Relaxed structures: Ag2NiSn

Biaxial strain was applied to Ag2NiSn in the (001) plane. Positive strain is tensile. Indices refer to the conventional cell of the ordered crystal (Pmm2). The atoms and the rest of the lattice relaxed, so that the only stress is the imposed one.

Ag2NiSn (Pmm2), +1.5% biaxial strain in the (001) plane, relaxed in PBEsol (VASP):
{"group": "Pmm2", "cell": {"a": 4.611, "b": 5.992, "c": 4.722}, "sites": [["Ag", "1b", 0, 0.5, 0.3097], ["Ag", "1c", 0.5, 0, 0.6928], ["Ag", "2h", 0.5, 0.2487, 0.1814], ["Ni", "2g", 0, 0.2507, 0.8116], ["Sn", "1a", 0, 0, 0.3111], ["Sn", "1d", 0.5, 0.5, 0.7005]]}

Ag2NiSn (Pmm2), +3% biaxial strain in the (001) plane, relaxed in PBEsol (VASP):
{"group": "Pmm2", "cell": {"a": 4.679, "b": 6.08, "c": 4.636}, "sites": [["Ag", "1b", 0, 0.5, 0.3034], ["Ag", "1c", 0.5, 0, 0.6985], ["Ag", "2h", 0.5, 0.2493, 0.1899], ["Ni", "2g", 0, 0.2457, 0.8051], ["Sn", "1a", 0, 0, 0.3025], ["Sn", "1d", 0.5, 0.5, 0.7056]]}

Ag2NiSn (Pmm2), +4.5% biaxial strain in the (001) plane, relaxed in PBEsol (VASP):
{"group": "Pmm2", "cell": {"a": 4.747, "b": 6.169, "c": 4.558}, "sites": [["Ag", "1b", 0, 0.5, 0.2965], ["Ag", "1c", 0.5, 0, 0.7051], ["Ag", "2h", 0.5, 0.2498, 0.1985], ["Ni", "2g", 0, 0.2399, 0.7976], ["Sn", "1a", 0, 0, 0.2953], ["Sn", "1d", 0.5, 0.5, 0.7109]]}

Ag2NiSn (Pmm2), +4.5% biaxial strain in the (001) plane, other dimensions held, relaxed in PBEsol (VASP):
{"group": "Pmm2", "cell": {"a": 4.747, "b": 6.169, "c": 4.824}, "sites": [["Ag", "1b", 0, 0.5, 0.3086], ["Ag", "1c", 0.5, 0, 0.6926], ["Ag", "2h", 0.5, 0.2482, 0.1806], ["Ni", "2g", 0, 0.2503, 0.8129], ["Sn", "1a", 0, 0, 0.3095], ["Sn", "1d", 0.5, 0.5, 0.7022]]}
